Relaxed structures: SnSi4C5

In SnSi4C5, one Sn atom in 4 was replaced by Ge, In or Bi. All runs used one cell of 40 atoms, in which the atoms and the lattice relaxed.

SnSi4C5 (P3m1), relaxed in r2SCAN (VASP):
{"group": "P3m1", "cell": {"a": 3.176, "c": 13.075}, "sites": [["C", "1a", 0, 0, 0.5677], ["C", "1a", 0, 0, 0.9503], ["C", "1b", "1/3", "2/3", 0.3291], ["C", "1c", "2/3", "1/3", 0.1415], ["C", "1c", "2/3", "1/3", 0.7581], ["Si", "1a", 0, 0, 0.8055], ["Si", "1b", "1/3", "2/3", 0.1883], ["Si", "1c", "2/3", "1/3", 0.6132], ["Si", "1c", "2/3", "1/3", 0.9972], ["Sn", "1a", 0, 0, 0.3994]]}

SnSi4C5 (P3m1), relaxed in LDA (CP2K):
{"group": "P3m1", "cell": {"a": 3.146, "c": 12.918}, "sites": [["C", "1a", 0, 0, 0.0495], ["C", "1a", 0, 0, 0.434], ["C", "1b", "1/3", "2/3", 0.2425], ["C", "1b", "1/3", "2/3", 0.8575], ["C", "1c", "2/3", "1/3", 0.6689], ["Si", "1a", 0, 0, 0.195], ["Si", "1b", "1/3", "2/3", 0.0024], ["Si", "1b", "1/3", "2/3", 0.388], ["Si", "1c", "2/3", "1/3", 0.8107], ["Sn", "1a", 0, 0, 0.6014]]}

Ge substituting for Sn in SnSi4C5 (P3m1), 1 in 4, relaxed in r2SCAN (VASP):
{"group": "P3m1", "cell": {"a": 6.318, "c": 12.982}, "sites": [["C", "1a", 0, 0, 0.5564], ["C", "1a", 0, 0, 0.9502], ["C", "1b", "1/3", "2/3", 0.3292], ["C", "1c", "2/3", "1/3", 0.1459], ["C", "1c", "2/3", "1/3", 0.7577], ["C", "3d", 0.1659, 0.3317, 0.7565], ["C", "3d", 0.1665, 0.3329, 0.1423], ["C", "3d", 0.3163, 0.1581, 0.3341], ["C", "3d", 0.5, 0, 0.5673], ["C", "3d", 0.5001, 0.0001, 0.9505], ["Ge", "1a", 0, 0, 0.3946], ["Si", "1a", 0, 0, 0.8048], ["Si", "1b", "1/3", "2/3", 0.1888], ["Si", "1c", "2/3", "1/3", 0.6125], ["Si", "1c", "2/3", "1/3", 0.9987], ["Si", "3d", 0.1656, 0.3312, 0.6101], ["Si", "3d", 0.1665, 0.333, 0.9974], ["Si", "3d", 0.3301, 0.1651, 0.1909], ["Si", "3d", 0.5002, 0.0003, 0.8044], ["Sn", "3d", 0.0002, 0.5001, 0.4002]]}

Ge substituting for Sn in SnSi4C5 (P3m1), 1 in 4, relaxed in PBEsol (VASP):
{"group": "P3m1", "cell": {"a": 6.318, "c": 12.975}, "sites": [["C", "1a", 0, 0, 0.5559], ["C", "1a", 0, 0, 0.9503], ["C", "1b", "1/3", "2/3", 0.3295], ["C", "1c", "2/3", "1/3", 0.1461], ["C", "1c", "2/3", "1/3", 0.7576], ["C", "3d", 0.1658, 0.3317, 0.7564], ["C", "3d", 0.1665, 0.3329, 0.1424], ["C", "3d", 0.316, 0.158, 0.3345], ["C", "3d", 0.5, 0, 0.5671], ["C", "3d", 0.5001, 0.0002, 0.9505], ["Ge", "1a", 0, 0, 0.3953], ["Si", "1a", 0, 0, 0.8047], ["Si", "1b", "1/3", "2/3", 0.1886], ["Si", "1c", "2/3", "1/3", 0.6122], ["Si", "1c", "2/3", "1/3", 0.9987], ["Si", "3d", 0.1655, 0.331, 0.6099], ["Si", "3d", 0.1665, 0.333, 0.9972], ["Si", "3d", 0.3301, 0.1651, 0.191], ["Si", "3d", 0.5001, 0.0003, 0.8042], ["Sn", "3d", 0.0002, 0.5001, 0.4004]]}

Ge substituting for Sn in SnSi4C5 (P3m1), 1 in 4, relaxed in LDA (CP2K):
{"group": "P3m1", "cell": {"a": 6.258, "c": 12.836}, "sites": [["C", "1a", 0, 0, 0.5555], ["C", "1a", 0, 0, 0.9504], ["C", "1b", "1/3", "2/3", 0.3311], ["C", "1c", "2/3", "1/3", 0.1466], ["C", "1c", "2/3", "1/3", 0.7571], ["C", "3d", 0.1659, 0.3318, 0.756], ["C", "3d", 0.1665, 0.333, 0.1431], ["C", "3d", 0.3166, 0.1583, 0.3357], ["C", "3d", 0.5, 0, 0.5656], ["C", "3d", 0.5001, 0.0001, 0.9507], ["Ge", "1a", 0, 0, 0.3952], ["Si", "1a", 0, 0, 0.8044], ["Si", "1b", "1/3", "2/3", 0.1896], ["Si", "1c", "2/3", "1/3", 0.6113], ["Si", "1c", "2/3", "1/3", 0.9991], ["Si", "3d", 0.1656, 0.3312, 0.6091], ["Si", "3d", 0.1665, 0.333, 0.9977], ["Si", "3d", 0.3302, 0.1651, 0.1918], ["Si", "3d", 0.5001, 0.0003, 0.804], ["Sn", "3d", 0.0003, 0.5001, 0.3994]]}

In substituting for Sn in SnSi4C5 (P3m1), 1 in 4, relaxed in r2SCAN (VASP):
{"group": "P3m1", "cell": {"a": 6.328, "c": 13.149}, "sites": [["C", "1a", 0, 0, 0.573], ["C", "1a", 0, 0, 0.9498], ["C", "1b", "1/3", "2/3", 0.3281], ["C", "1c", "2/3", "1/3", 0.1393], ["C", "1c", "2/3", "1/3", 0.7581], ["C", "3d", 0.0001, 0.5001, 0.5681], ["C", "3d", 0.1668, 0.3336, 0.1403], ["C", "3d", 0.1672, 0.3345, 0.7588], ["C", "3d", 0.3346, 0.1673, 0.3268], ["C", "3d", 0.5, 0.0001, 0.9497], ["In", "1a", 0, 0, 0.4068], ["Si", "1a", 0, 0, 0.8053], ["Si", "1b", "1/3", "2/3", 0.187], ["Si", "1c", "2/3", "1/3", 0.6136], ["Si", "1c", "2/3", "1/3", 0.9962], ["Si", "3d", 0.0005, 0.5002, 0.8057], ["Si", "3d", 0.1658, 0.3317, 0.6145], ["Si", "3d", 0.1667, 0.3334, 0.9964], ["Si", "3d", 0.3337, 0.1669, 0.187], ["Sn", "3d", 0.5003, 0.0005, 0.4004]]}

In substituting for Sn in SnSi4C5 (P3m1), 1 in 4, relaxed in LDA (CP2K):
{"group": "P3m1", "cell": {"a": 6.269, "c": 13.005}, "sites": [["C", "1a", 0, 0, 0.5729], ["C", "1a", 0, 0, 0.9499], ["C", "1b", "1/3", "2/3", 0.3299], ["C", "1c", "2/3", "1/3", 0.1399], ["C", "1c", "2/3", "1/3", 0.7576], ["C", "3d", 0.0001, 0.5, 0.5665], ["C", "3d", 0.1668, 0.3337, 0.1411], ["C", "3d", 0.1674, 0.3348, 0.7584], ["C", "3d", 0.3364, 0.1682, 0.328], ["C", "3d", 0.5001, 0.0001, 0.95], ["In", "1a", 0, 0, 0.4072], ["Si", "1a", 0, 0, 0.8048], ["Si", "1b", "1/3", "2/3", 0.1879], ["Si", "1c", "2/3", "1/3", 0.6126], ["Si", "1c", "2/3", "1/3", 0.9964], ["Si", "3d", 0.0005, 0.5002, 0.8054], ["Si", "3d", 0.1661, 0.3322, 0.6136], ["Si", "3d", 0.1667, 0.3335, 0.9967], ["Si", "3d", 0.3337, 0.1669, 0.1876], ["Sn", "3d", 0.5, 0, 0.3998]]}

Bi substituting for Sn in SnSi4C5 (P3m1), 1 in 4, spin-polarized, relaxed in r2SCAN (VASP):
{"group": "P3m1", "cell": {"a": 6.353, "c": 13.241}, "sites": [["Bi", "1a", 0, 0, 0.3984], ["C", "1a", 0, 0, 0.5904], ["C", "1a", 0, 0, 0.9496], ["C", "1b", "1/3", "2/3", 0.3284], ["C", "1c", "2/3", "1/3", 0.1367], ["C", "1c", "2/3", "1/3", 0.7588], ["C", "3d", 0.167, 0.3339, 0.1395], ["C", "3d", 0.1687, 0.3374, 0.7609], ["C", "3d", 0.3433, 0.1716, 0.3223], ["C", "3d", 0.5001, 0.0003, 0.5685], ["C", "3d", 0.5001, 0.0003, 0.95], ["Si", "1a", 0, 0, 0.805], ["Si", "1b", "1/3", "2/3", 0.1872], ["Si", "1c", "2/3", "1/3", 0.6144], ["Si", "1c", "2/3", "1/3", 0.9953], ["Si", "3d", 0.0009, 0.5005, 0.8071], ["Si", "3d", 0.1667, 0.3335, 0.9962], ["Si", "3d", 0.1673, 0.3345, 0.6176], ["Si", "3d", 0.3356, 0.1678, 0.1838], ["Sn", "3d", 0.5002, 0.0004, 0.3992]]}

Bi substituting for Sn in SnSi4C5 (P3m1), 1 in 4, spin-polarized, relaxed in PBEsol (VASP):
{"group": "P3m1", "cell": {"a": 6.351, "c": 13.212}, "sites": [["Bi", "1a", 0, 0, 0.3994], ["C", "1a", 0, 0, 0.5866], ["C", "1a", 0, 0, 0.9496], ["C", "1b", "1/3", "2/3", 0.3288], ["C", "1c", "2/3", "1/3", 0.1373], ["C", "1c", "2/3", "1/3", 0.7587], ["C", "3d", 0.1669, 0.3339, 0.1399], ["C", "3d", 0.1684, 0.3368, 0.7605], ["C", "3d", 0.3438, 0.1719, 0.3234], ["C", "3d", 0.5001, 0.0002, 0.9501], ["C", "3d", 0.5001, 0.0002, 0.5683], ["Si", "1a", 0, 0, 0.8046], ["Si", "1b", "1/3", "2/3", 0.1873], ["Si", "1c", "2/3", "1/3", 0.6142], ["Si", "1c", "2/3", "1/3", 0.9952], ["Si", "3d", 0.0008, 0.5004, 0.8068], ["Si", "3d", 0.1667, 0.3334, 0.9961], ["Si", "3d", 0.1674, 0.3348, 0.6168], ["Si", "3d", 0.3352, 0.1676, 0.184], ["Sn", "3d", 0.0002, 0.5001, 0.4002]]}

Bi substituting for Sn in SnSi4C5 (P3m1), 1 in 4, spin-polarized, relaxed in LDA (CP2K) (doubtful):
{"group": "P3m1", "cell": {"a": 6.296, "c": 13.049}, "sites": [["Bi", "1a", 0, 0, 0.3982], ["C", "1a", 0, 0, 0.581], ["C", "1a", 0, 0, 0.9502], ["C", "1b", "1/3", "2/3", 0.3304], ["C", "1c", "2/3", "1/3", 0.1388], ["C", "1c", "2/3", "1/3", 0.7581], ["C", "3d", 0.167, 0.3339, 0.141], ["C", "3d", 0.1678, 0.3355, 0.7595], ["C", "3d", 0.3451, 0.1726, 0.3256], ["C", "3d", 0.5001, 0.0001, 0.9503], ["C", "3d", 0.5002, 0.0003, 0.567], ["Si", "1a", 0, 0, 0.8052], ["Si", "1b", "1/3", "2/3", 0.1884], ["Si", "1c", "2/3", "1/3", 0.6133], ["Si", "1c", "2/3", "1/3", 0.9958], ["Si", "3d", 0.0005, 0.5003, 0.8064], ["Si", "3d", 0.1668, 0.3336, 0.9969], ["Si", "3d", 0.1677, 0.3355, 0.6154], ["Si", "3d", 0.3346, 0.1673, 0.1852], ["Sn", "3d", 0.0007, 0.5003, 0.3996]]}
